Relaxed structures: SiP2O7

In SiP2O7, every P atom was replaced by N or As. Each began in the structure of SiP2O7, and the atoms and the lattice relaxed within its symmetry.

SiAs2O7 (P63/m), held on the lattice of SiP2O7, relaxed in PBEsol (VASP):
{"group": "P6_3/m", "cell": {"a": 4.739, "c": 12.053}, "sites": [["As", "4f", "1/3", "2/3", 0.6107], ["O", "2d", "1/3", "2/3", 0.75], ["O", "12i", 0.0009, 0.3023, 0.0851], ["Si", "2b", 0, 0, 0]]}
